Relaxed structures: Ba2Pt3AgSn4

In Ba2Pt3AgSn4, every Ag atom was replaced by Cu, Au or Hg. Each began in the structure of Ba2Pt3AgSn4, and the atoms and the lattice relaxed within its symmetry.

Ba2Pt3AgSn4 (P-4m2), relaxed in PBEsol (our DFT code):
{"group": "P-4m2", "cell": {"a": 4.748, "c": 10.663}, "sites": [["Ag", "1b", 0.5, 0.5, 0], ["Ba", "2g", 0, 0.5, 0.2487], ["Pt", "1a", 0, 0, 0], ["Pt", "2g", 0, 0.5, 0.6222], ["Sn", "1c", 0.5, 0.5, 0.5], ["Sn", "1d", 0, 0, 0.5], ["Sn", "2g", 0, 0.5, 0.8726]]}

Ba2Pt3AgSn4 (P-4m2), relaxed in AM05 (VASP):
{"group": "P-4m2", "cell": {"a": 4.747, "c": 10.666}, "sites": [["Ag", "1b", 0.5, 0.5, 0], ["Ba", "2g", 0, 0.5, 0.2489], ["Pt", "1a", 0, 0, 0], ["Pt", "2g", 0, 0.5, 0.6221], ["Sn", "1c", 0.5, 0.5, 0.5], ["Sn", "1d", 0, 0, 0.5], ["Sn", "2g", 0, 0.5, 0.8726]]}

Ba2Pt3AgSn4 (P-4m2), relaxed in MS-PBEl (VASP):
{"group": "P-4m2", "cell": {"a": 4.767, "c": 10.77}, "sites": [["Ag", "1b", 0.5, 0.5, 0], ["Ba", "2g", 0, 0.5, 0.249], ["Pt", "1a", 0, 0, 0], ["Pt", "2g", 0, 0.5, 0.6219], ["Sn", "1c", 0.5, 0.5, 0.5], ["Sn", "1d", 0, 0, 0.5], ["Sn", "2g", 0, 0.5, 0.8733]]}

Ba2Pt3AgSn4 (P-4m2), relaxed in r2SCAN+D3(BJ)+SOC (our DFT code):
{"group": "P-4m2", "cell": {"a": 4.753, "c": 10.712}, "sites": [["Ag", "1b", 0.5, 0.5, 0], ["Ba", "2g", 0, 0.5, 0.2489], ["Pt", "1a", 0, 0, 0], ["Pt", "2g", 0, 0.5, 0.6214], ["Sn", "1c", 0.5, 0.5, 0.5], ["Sn", "1d", 0, 0, 0.5], ["Sn", "2g", 0, 0.5, 0.8715]]}

Ba2Pt3AgSn4 (P-4m2), relaxed in HSE06 (our DFT code):
{"group": "P-4m2", "cell": {"a": 4.788, "c": 10.731}, "sites": [["Ag", "1b", 0.5, 0.5, 0], ["Ba", "2g", 0, 0.5, 0.2498], ["Pt", "1a", 0, 0, 0], ["Pt", "2g", 0, 0.5, 0.6205], ["Sn", "1c", 0.5, 0.5, 0.5], ["Sn", "1d", 0, 0, 0.5], ["Sn", "2g", 0, 0.5, 0.8727]]}

Ba2Pt3AgSn4 (P-4m2), relaxed in HSEsol+SOC (our DFT code):
{"group": "P-4m2", "cell": {"a": 4.728, "c": 10.63}, "sites": [["Ag", "1b", 0.5, 0.5, 0], ["Ba", "2g", 0, 0.5, 0.25], ["Pt", "1a", 0, 0, 0], ["Pt", "2g", 0, 0.5, 0.6211], ["Sn", "1c", 0.5, 0.5, 0.5], ["Sn", "1d", 0, 0, 0.5], ["Sn", "2g", 0, 0.5, 0.872]]}

Ba2Pt3AgSn4 (P-4m2), relaxed in LDA (SIESTA):
{"group": "P-4m2", "cell": {"a": 4.708, "c": 10.605}, "sites": [["Ag", "1b", 0.5, 0.5, 0], ["Ba", "2g", 0, 0.5, 0.2484], ["Pt", "1a", 0, 0, 0], ["Pt", "2g", 0, 0.5, 0.6231], ["Sn", "1c", 0.5, 0.5, 0.5], ["Sn", "1d", 0, 0, 0.5], ["Sn", "2g", 0, 0.5, 0.8719]]}

Ba2Pt3CuSn4 (P-4m2), unstable to distortion according to a learned potential, relaxed in PBEsol (our DFT code):
{"group": "P-4m2", "cell": {"a": 4.709, "c": 10.579}, "sites": [["Ba", "2g", 0, 0.5, 0.2448], ["Cu", "1b", 0.5, 0.5, 0], ["Pt", "1a", 0, 0, 0], ["Pt", "2g", 0, 0.5, 0.6263], ["Sn", "1c", 0.5, 0.5, 0.5], ["Sn", "1d", 0, 0, 0.5], ["Sn", "2g", 0, 0.5, 0.8798]]}

Ba2Pt3CuSn4 (P-4m2), unstable to distortion according to a learned potential, relaxed in r2SCAN+D3(BJ)+SOC (our DFT code):
{"group": "P-4m2", "cell": {"a": 4.718, "c": 10.61}, "sites": [["Ba", "2g", 0, 0.5, 0.2452], ["Cu", "1b", 0.5, 0.5, 0], ["Pt", "1a", 0, 0, 0], ["Pt", "2g", 0, 0.5, 0.6254], ["Sn", "1c", 0.5, 0.5, 0.5], ["Sn", "1d", 0, 0, 0.5], ["Sn", "2g", 0, 0.5, 0.8795]]}

Ba2Pt3CuSn4 (P-4m2), unstable to distortion according to a learned potential, relaxed in HSE06 (our DFT code):
{"group": "P-4m2", "cell": {"a": 4.747, "c": 10.654}, "sites": [["Ba", "2g", 0, 0.5, 0.246], ["Cu", "1b", 0.5, 0.5, 0], ["Pt", "1a", 0, 0, 0], ["Pt", "2g", 0, 0.5, 0.6245], ["Sn", "1c", 0.5, 0.5, 0.5], ["Sn", "1d", 0, 0, 0.5], ["Sn", "2g", 0, 0.5, 0.8798]]}

Ba2Pt3CuSn4 (P-4m2), unstable to distortion according to a learned potential, relaxed in HSEsol+SOC (our DFT code):
{"group": "P-4m2", "cell": {"a": 4.694, "c": 10.537}, "sites": [["Ba", "2g", 0, 0.5, 0.2462], ["Cu", "1b", 0.5, 0.5, 0], ["Pt", "1a", 0, 0, 0], ["Pt", "2g", 0, 0.5, 0.6251], ["Sn", "1c", 0.5, 0.5, 0.5], ["Sn", "1d", 0, 0, 0.5], ["Sn", "2g", 0, 0.5, 0.8794]]}

Ba2Pt3CuSn4 (P-4m2), unstable to distortion according to a learned potential, relaxed in LDA (SIESTA):
{"group": "P-4m2", "cell": {"a": 4.672, "c": 10.514}, "sites": [["Ba", "2g", 0, 0.5, 0.2445], ["Cu", "1b", 0.5, 0.5, 0], ["Pt", "1a", 0, 0, 0], ["Pt", "2g", 0, 0.5, 0.6273], ["Sn", "1c", 0.5, 0.5, 0.5], ["Sn", "1d", 0, 0, 0.5], ["Sn", "2g", 0, 0.5, 0.8793]]}

Ba2Pt3AuSn4 (P-4m2), unstable to distortion according to a learned potential, relaxed in PBEsol (our DFT code):
{"group": "P-4m2", "cell": {"a": 4.758, "c": 10.62}, "sites": [["Au", "1b", 0.5, 0.5, 0], ["Ba", "2g", 0, 0.5, 0.2481], ["Pt", "1a", 0, 0, 0], ["Pt", "2g", 0, 0.5, 0.6221], ["Sn", "1c", 0.5, 0.5, 0.5], ["Sn", "1d", 0, 0, 0.5], ["Sn", "2g", 0, 0.5, 0.8733]]}

Ba2Pt3AuSn4 (P-4m2), unstable to distortion according to a learned potential, relaxed in r2SCAN+D3(BJ)+SOC (our DFT code):
{"group": "P-4m2", "cell": {"a": 4.762, "c": 10.65}, "sites": [["Au", "1b", 0.5, 0.5, 0], ["Ba", "2g", 0, 0.5, 0.2482], ["Pt", "1a", 0, 0, 0], ["Pt", "2g", 0, 0.5, 0.6216], ["Sn", "1c", 0.5, 0.5, 0.5], ["Sn", "1d", 0, 0, 0.5], ["Sn", "2g", 0, 0.5, 0.873]]}

Ba2Pt3AuSn4 (P-4m2), unstable to distortion according to a learned potential, relaxed in HSE06 (our DFT code):
{"group": "P-4m2", "cell": {"a": 4.79, "c": 10.7}, "sites": [["Au", "1b", 0.5, 0.5, 0], ["Ba", "2g", 0, 0.5, 0.2495], ["Pt", "1a", 0, 0, 0], ["Pt", "2g", 0, 0.5, 0.6209], ["Sn", "1c", 0.5, 0.5, 0.5], ["Sn", "1d", 0, 0, 0.5], ["Sn", "2g", 0, 0.5, 0.8741]]}

Ba2Pt3AuSn4 (P-4m2), unstable to distortion according to a learned potential, relaxed in HSEsol+SOC (our DFT code):
{"group": "P-4m2", "cell": {"a": 4.729, "c": 10.601}, "sites": [["Au", "1b", 0.5, 0.5, 0], ["Ba", "2g", 0, 0.5, 0.2497], ["Pt", "1a", 0, 0, 0], ["Pt", "2g", 0, 0.5, 0.6215], ["Sn", "1c", 0.5, 0.5, 0.5], ["Sn", "1d", 0, 0, 0.5], ["Sn", "2g", 0, 0.5, 0.8733]]}

Ba2Pt3AuSn4 (P-4m2), unstable to distortion according to a learned potential, relaxed in LDA (SIESTA):
{"group": "P-4m2", "cell": {"a": 4.718, "c": 10.567}, "sites": [["Au", "1b", 0.5, 0.5, 0], ["Ba", "2g", 0, 0.5, 0.2478], ["Pt", "1a", 0, 0, 0], ["Pt", "2g", 0, 0.5, 0.6226], ["Sn", "1c", 0.5, 0.5, 0.5], ["Sn", "1d", 0, 0, 0.5], ["Sn", "2g", 0, 0.5, 0.8721]]}

Ba2Pt3HgSn4 (P-4m2), relaxed in PBEsol (our DFT code):
{"group": "P-4m2", "cell": {"a": 4.772, "c": 10.759}, "sites": [["Ba", "2g", 0, 0.5, 0.2485], ["Hg", "1b", 0.5, 0.5, 0], ["Pt", "1a", 0, 0, 0], ["Pt", "2g", 0, 0.5, 0.618], ["Sn", "1c", 0.5, 0.5, 0.5], ["Sn", "1d", 0, 0, 0.5], ["Sn", "2g", 0, 0.5, 0.8647]]}

Ba2Pt3HgSn4 (P-4m2), relaxed in AM05 (VASP):
{"group": "P-4m2", "cell": {"a": 4.773, "c": 10.764}, "sites": [["Ba", "2g", 0, 0.5, 0.2488], ["Hg", "1b", 0.5, 0.5, 0], ["Pt", "1a", 0, 0, 0], ["Pt", "2g", 0, 0.5, 0.6178], ["Sn", "1c", 0.5, 0.5, 0.5], ["Sn", "1d", 0, 0, 0.5], ["Sn", "2g", 0, 0.5, 0.8646]]}

Ba2Pt3HgSn4 (P-4m2), relaxed in MS-PBEl (VASP):
{"group": "P-4m2", "cell": {"a": 4.795, "c": 10.841}, "sites": [["Ba", "2g", 0, 0.5, 0.2487], ["Hg", "1b", 0.5, 0.5, 0], ["Pt", "1a", 0, 0, 0], ["Pt", "2g", 0, 0.5, 0.6178], ["Sn", "1c", 0.5, 0.5, 0.5], ["Sn", "1d", 0, 0, 0.5], ["Sn", "2g", 0, 0.5, 0.8656]]}

Ba2Pt3HgSn4 (P-4m2), relaxed in r2SCAN+D3(BJ)+SOC (our DFT code):
{"group": "P-4m2", "cell": {"a": 4.781, "c": 10.776}, "sites": [["Ba", "2g", 0, 0.5, 0.2486], ["Hg", "1b", 0.5, 0.5, 0], ["Pt", "1a", 0, 0, 0], ["Pt", "2g", 0, 0.5, 0.6176], ["Sn", "1c", 0.5, 0.5, 0.5], ["Sn", "1d", 0, 0, 0.5], ["Sn", "2g", 0, 0.5, 0.8648]]}

Ba2Pt3HgSn4 (P-4m2), relaxed in HSE06 (our DFT code):
{"group": "P-4m2", "cell": {"a": 4.804, "c": 10.846}, "sites": [["Ba", "2g", 0, 0.5, 0.2491], ["Hg", "1b", 0.5, 0.5, 0], ["Pt", "1a", 0, 0, 0], ["Pt", "2g", 0, 0.5, 0.6165], ["Sn", "1c", 0.5, 0.5, 0.5], ["Sn", "1d", 0, 0, 0.5], ["Sn", "2g", 0, 0.5, 0.8644]]}

Ba2Pt3HgSn4 (P-4m2), relaxed in HSEsol+SOC (our DFT code):
{"group": "P-4m2", "cell": {"a": 4.74, "c": 10.744}, "sites": [["Ba", "2g", 0, 0.5, 0.2496], ["Hg", "1b", 0.5, 0.5, 0], ["Pt", "1a", 0, 0, 0], ["Pt", "2g", 0, 0.5, 0.6175], ["Sn", "1c", 0.5, 0.5, 0.5], ["Sn", "1d", 0, 0, 0.5], ["Sn", "2g", 0, 0.5, 0.8645]]}

Ba2Pt3HgSn4 (P-4m2), relaxed in LDA (SIESTA):
{"group": "P-4m2", "cell": {"a": 4.72, "c": 10.702}, "sites": [["Ba", "2g", 0, 0.5, 0.2488], ["Hg", "1b", 0.5, 0.5, 0], ["Pt", "1a", 0, 0, 0], ["Pt", "2g", 0, 0.5, 0.6195], ["Sn", "1c", 0.5, 0.5, 0.5], ["Sn", "1d", 0, 0, 0.5], ["Sn", "2g", 0, 0.5, 0.8649]]}
